Crystal record: AlPO2Se2 (P1)

This crystal was built from AlPS2Se2 (P1) by replacing S by O.

How was it computed?
Our DFT code relaxed the cell in HSE06, with our DFT code's soft PAW datasets, plane waves to 420 eV, Gaussian smearing of 0.02 eV. A copy was also relaxed with r2SCAN (our DFT code) and the machine-learned potential MACE-MPA-0.

Computing times, on virtual CPUs of a shared AMD EPYC server
Method | k-points | One run
HSE06 (our DFT code) | 5×5×6 | 83 s on 2 CPUs
r2SCAN (our DFT code) | 5×5×6 | 60 s on 1 CPU
MS-PBEl (VASP) | 5×5×6 | not given
r2SCAN+D3(BJ) (GPAW) | 5×5×6 | not given
MACE-MPA-0 | n/a | under 1 s on 1 CPU
One run is the wall time to compute the 6-atom cell from scratch, at fixed geometry with those k-points, plus any analysis of its bands, orbitals and charges, which differs between methods.

The formation energy's elemental references include orthorhombic P.

What does the calculation predict?
Band gap (eV): HSE06 gives 3.52, r2SCAN gives 2.89
Formation energy (eV/atom): HSE06 gives −1.498, r2SCAN gives −1.540, MACE-MPA-0 gives −1.464
Volume per atom (Å³): HSE06 gives 21.69, r2SCAN gives 21.39, MACE-MPA-0 gives 21.66
Bulk modulus (GPa): HSE06 gives 25, r2SCAN gives 26, MACE-MPA-0 gives 22
Harmonic-mean electron mass (m_e): HSE06 gives 0.800, r2SCAN gives 0.862
Harmonic-mean hole mass (m_e): HSE06 gives 1.09, r2SCAN gives 1.14

In HSE06 the gap is indirect.

What is known of its stability?
At 0 K, PBEsol in our DFT code finds no imaginary vibration at the zone centre, though MACE-MPA-0 finds a vibration that is very soft or unstable.

Where are the atoms?
data_AlPO2Se2
_symmetry_space_group_name_H-M 'P1'
_symmetry_Int_Tables_number 1
_cell_length_a 5.161
_cell_length_b 5.653
_cell_length_c 5.728
_cell_angle_alpha 95.15
_cell_angle_beta 115.25
_cell_angle_gamma 114.46
loop_
_atom_site_label
_atom_site_fract_x
_atom_site_fract_y
_atom_site_fract_z
Al1 0.9876 0.9873 0.959
P1 0.4948 0.211 0.7593
O1 0.7062 0.0853 0.7547
O2 0.2352 0.0113 0.8177
Se1 0.2839 0.3328 0.4044
Se2 0.79 0.6022 0.0983